Mn3Ni2VO8 (C2/m)

The starting structure is that of VMn5O8 (C2/m), with the Mn on one of its sites replaced by Ni.

Method
VASP relaxed the atoms and the lattice in PBE+U, with PBE PAW potentials (O, V_pv, Mn_pv, Ni_pv), a 520 eV cutoff, Gaussian smearing of 0.05 eV, U = 3.25 eV on V d, U = 3.9 eV on Mn d, U = 6.2 eV on Ni d and 4×4×4 k-points along the computed cell's own vectors. r2SCAN was run once at that geometry, with no U, from the same starting spins. The spins are collinear and spin–orbit coupling is left out, so no moment has an orbital part. An atom's moment is the part within a sphere round it, so the atoms' moments needn't add up to the cell's. In a test, such moments on V to Ni lay typically 0.2 to 0.4 μB from measured ordered moments. In a test, a search of spin orders like the one below ended with antiparallel spins for three in four known antiferromagnets, and with parallel ones for seven in eight ferromagnets.

Computing times, on virtual CPUs of a shared server
Method | k-points | Work | Runs | Total CPU time
PBE+U (VASP) | 4×4×4 | 1 cell of 28 atoms, relaxed | 12 | 27 h
r2SCAN (VASP) | 4×4×4 | 1 cell of 28 atoms, fixed geometry | 1 | 4.3 h
A total includes any relaxation, mostly from another method's geometry, and further runs for band edges, spin states, other properties or references, whose cells and meshes can differ.

The PBE+U formation energy is against the pure elements, each relaxed by the same method but with no U on V, Mn or Ni. It includes the fitted corrections of Wang et al. (2021) that the Materials Project uses: −0.687 eV for each O, −1.700 eV for each V, −1.668 eV for each Mn and −2.541 eV for each Ni. In a test on known compounds, such values lay typically 0.05 eV per atom from measured enthalpies, and over 0.18 in one case of ten. It doesn't show whether the crystal is stable against other compounds.

Structure
The crystal is monoclinic, C2/m (No. 12), with a = 19.381 Å, b = 6.173 Å, c = 5.366 Å, β = 99.3°. These and the sites are of the conventional cell, and the computed one has 28 atoms.

Element | Site | Position | Spin moment in PBE+U (μB) | Spin moment in r2SCAN (μB)
O | 8j | 0.3156, 0.2744, 0.3876 | 0.00 | 0.03
O | 8j | 0.4412, 0.2277, 0.1058 | 0.04 | 0.03
O | 4i | 0.5705, 0, 0.3834 | −0.01 | 0.00
O | 4i | 0.0586, 0, 0.3231 | 0.06 | 0.05
O | 4i | 0.1820, 0, 0.0773 | 0.03 | 0.07
O | 4i | 0.6915, 0, 0.1397 | 0.03 | 0.07
V | 4i | 0.7864, 0, 0.2110 | 0.22 | 0.23
Mn | 4i | 0.3646, 0, 0.2474 | 4.57 | 4.44
Mn | 4h | 0, 0.2493, 1/2 | −4.58 | −4.45
Mn | 2a | 0, 0, 0 | −3.87 | −3.73
Mn | 2b | 0, 1/2, 0 | −3.84 | −3.71
Ni | 8j | 0.1297, 0.2444, 0.2420 | 1.76 | 1.62

Results
Property | Method and value
Net spin moment of the 28-atom cell | PBE+U gives 0.00 μB, r2SCAN gives 0.00 μB
Formation energy | PBE+U gives −1.912 eV/atom
Volume | PBE+U gives 11.31 Å³ per atom

In PBE+U the state given has antiparallel spins that cancel, and a gap at the computed k-points. Its spins started with sizes of 5 μB on Mn and 1 μB on Ni. The crystal was first relaxed from a start with parallel spins, and two other patterns of signs were then tried at that geometry. The lower lay 28 meV per atom of Mn or Ni below the first state, so it was relaxed in its turn and is the one given. The first had parallel spins, with a net moment of 36.00 μB for this cell. An order that wasn't tried may lie lower. The relaxation kept the symmetry of the atoms and their starting spins. Any distortions of under 0.02 Å were then averaged out.